Relaxed structures: BeSO4

In BeSO4, every S atom was replaced by Se or Te. Each began in the structure of BeSO4, and the atoms and the lattice relaxed within its symmetry.

BeSO4 (I-4), relaxed in LAK (VASP):
{"group": "I-4", "cell": {"a": 4.464, "c": 6.917}, "sites": [["Be", "2d", 0, 0.5, 0.75], ["O", "8g", 0.1394, 0.2331, 0.8803], ["S", "2a", 0, 0, 0]]}

BeSeO4 (I-4), relaxed in LAK (VASP):
{"group": "I-4", "cell": {"a": 4.648, "c": 7.141}, "sites": [["Be", "2d", 0, 0.5, 0.75], ["O", "8g", 0.1577, 0.2506, 0.8723], ["Se", "2a", 0, 0, 0]]}

BeTeO4 (I-4), relaxed in PBEsol (VASP):
{"group": "I-4", "cell": {"a": 4.953, "c": 7.31}, "sites": [["Be", "2d", 0, 0.5, 0.75], ["O", "8g", 0.1595, 0.269, 0.8655], ["Te", "2a", 0, 0, 0]]}

BeTeO4 (I-4), relaxed in LAK (VASP):
{"group": "I-4", "cell": {"a": 4.91, "c": 7.405}, "sites": [["Be", "2d", 0, 0.5, 0.75], ["O", "8g", 0.1585, 0.2688, 0.8664], ["Te", "2a", 0, 0, 0]]}

BeSeO4 (I-4), held on the lattice of BeSO4, relaxed in LAK (VASP):
{"group": "I-4", "cell": {"a": 4.465, "c": 6.917}, "sites": [["Be", "2d", 0, 0.5, 0.75], ["O", "8g", 0.1812, 0.2519, 0.8713], ["Se", "2a", 0, 0, 0]]}
